Relaxed structures: CrRu2Zn

One point defect at a time was put into CrRu2Zn: Zn vacancy; Cr-on-Zn antisite; O interstitial. The perfect cell has 32 atoms. Its lattice was held, and the atoms relaxed.

CrRu2Zn (P4/mmm), relaxed in r2SCAN:
{"group": "P4/mmm", "cell": {"a": 2.914, "c": 6.105}, "sites": [["Cr", "1a", 0, 0, 0], ["Ru", "2h", 0.5, 0.5, 0.2362], ["Zn", "1b", 0, 0, 0.5]]}

A neutral Zn vacancy in CrRu2Zn (P4/mmm), 32-atom cell, spin-polarized, relaxed in r2SCAN:
{"group": "I4/mmm", "cell": {"a": 8.243, "c": 12.209}, "sites": [["Cr", "4d", 0, 0.5, 0.25], ["Cr", "4e", 0, 0, 0.2465], ["Cr", "8f", 0.25, 0.25, 0.25], ["Ru", "16n", 0, 0.2441, 0.1271], ["Ru", "16n", 0, 0.248, 0.3702], ["Zn", "2b", 0, 0, 0.5], ["Zn", "4c", 0, 0.5, 0], ["Zn", "8h", 0.2493, 0.2493, 0]]}

A neutral Zn vacancy in CrRu2Zn (P4/mmm), 32-atom cell, spin-polarized, relaxed in PBEsol:
{"group": "I4/mmm", "cell": {"a": 8.145, "c": 12.341}, "sites": [["Cr", "4d", 0, 0.5, 0.25], ["Cr", "4e", 0, 0, 0.2469], ["Cr", "8f", 0.25, 0.25, 0.25], ["Ru", "16n", 0, 0.2468, 0.1299], ["Ru", "16n", 0, 0.2495, 0.3684], ["Zn", "2b", 0, 0, 0.5], ["Zn", "4c", 0, 0.5, 0], ["Zn", "8h", 0.248, 0.248, 0]]}

A neutral Cr-on-Zn antisite in CrRu2Zn (P4/mmm), 32-atom cell, spin-polarized, relaxed in r2SCAN:
{"group": "I4/mmm", "cell": {"a": 8.243, "c": 12.209}, "sites": [["Cr", "2a", 0, 0, 0], ["Cr", "4d", 0, 0.5, 0.25], ["Cr", "4e", 0, 0, 0.2554], ["Cr", "8f", 0.25, 0.25, 0.25], ["Ru", "16n", 0, 0.2457, 0.128], ["Ru", "16n", 0, 0.2515, 0.3697], ["Zn", "2b", 0, 0, 0.5], ["Zn", "4c", 0, 0.5, 0], ["Zn", "8h", 0.2495, 0.2495, 0.5]]}

A neutral Cr-on-Zn antisite in CrRu2Zn (P4/mmm), 32-atom cell, spin-polarized, relaxed in PBEsol (doubtful):
{"group": "I4/mmm", "cell": {"a": 8.145, "c": 12.341}, "sites": [["Cr", "2a", 0, 0, 0], ["Cr", "4d", 0, 0.5, 0.25], ["Cr", "4e", 0, 0, 0.2544], ["Cr", "8f", 0.25, 0.25, 0.25], ["Ru", "16n", 0, 0.2461, 0.1288], ["Ru", "16n", 0, 0.2521, 0.3675], ["Zn", "2b", 0, 0, 0.5], ["Zn", "4c", 0, 0.5, 0], ["Zn", "8h", 0.2487, 0.2487, 0.5]]}

A neutral O interstitial in CrRu2Zn (P4/mmm), 32-atom cell, relaxed in r2SCAN:
33
Lattice="-5.829 5.829 0 -5.829 -5.829 0 5.829 0 6.1045" pbc="T T T"
Cr -2.95 -0.003 0.113
Cr -5.935 0.258 0.055
Cr -5.935 2.745 0.055
Cr -2.95 3.006 0.113
Ru -4.37 -4.328 1.198
Ru -7.237 -1.421 1.394
Ru -4.379 -1.437 1.399
Ru -1.408 -1.405 1.394
Ru -4.379 4.439 1.399
Ru -4.353 1.501 1.546
Ru -1.419 1.501 1.464
Ru -7.334 1.501 1.592
O -3.615 -4.328 2.994
Zn -5.795 -2.825 3.04
Zn -2.903 -0.008 3.029
Zn 0.034 -0.002 3.04
Zn -2.903 3.011 3.029
Zn 0.012 -2.815 3.072
Zn -2.809 -2.579 3.084
Zn -5.817 -0.012 3.072
Zn -2.809 5.582 3.084
Ru -4.342 1.501 4.547
Ru -1.426 1.501 4.51
Ru -1.434 -4.328 4.731
Ru -4.366 -1.436 4.716
Ru -1.407 -1.383 4.713
Ru 1.463 -1.39 4.716
Ru -1.407 4.386 4.713
Ru 1.551 1.501 4.847
Cr 0.039 -2.855 6.031
Cr -5.79 0.029 6.031
Cr -2.818 0.096 6.001
Cr -2.818 2.907 6.001

A neutral O interstitial in CrRu2Zn (P4/mmm), 32-atom cell, relaxed in PBEsol:
33
Lattice="-5.7592 5.7592 0 -5.7592 -5.7592 0 5.7592 0 6.1707" pbc="T T T"
Cr -5.866 0.194 0.05
Cr -5.866 2.773 0.05
Cr -8.664 -2.754 0.106
Cr -2.904 -0.039 0.106
Ru -4.336 -4.276 1.23
Ru -7.14 -1.398 1.41
Ru -4.319 -1.429 1.435
Ru -1.381 -1.394 1.41
Ru -1.38 1.483 1.441
Ru -4.319 4.396 1.435
Ru -4.303 1.483 1.549
Ru -7.225 1.483 1.591
O -3.857 -4.276 3.076
Zn -5.758 -2.773 3.072
Zn 0.017 -2.797 3.114
Zn -2.752 -2.633 3.105
Zn -5.743 0.004 3.114
Zn -2.85 -0.001 3.05
Zn 0.001 -0.019 3.072
Zn -2.85 2.968 3.05
Zn -2.752 5.6 3.105
Ru -4.272 1.483 4.601
Ru -1.38 1.483 4.565
Ru -4.298 -1.439 4.738
Ru 1.461 -1.354 4.738
Ru -1.43 -4.276 4.802
Ru -1.407 -1.379 4.762
Ru -1.407 4.346 4.762
Ru 1.504 1.483 4.944
Cr 0.109 -2.792 6.064
Cr -5.65 0 6.064
Cr -2.764 0.145 6.103
Cr -2.764 2.822 6.103
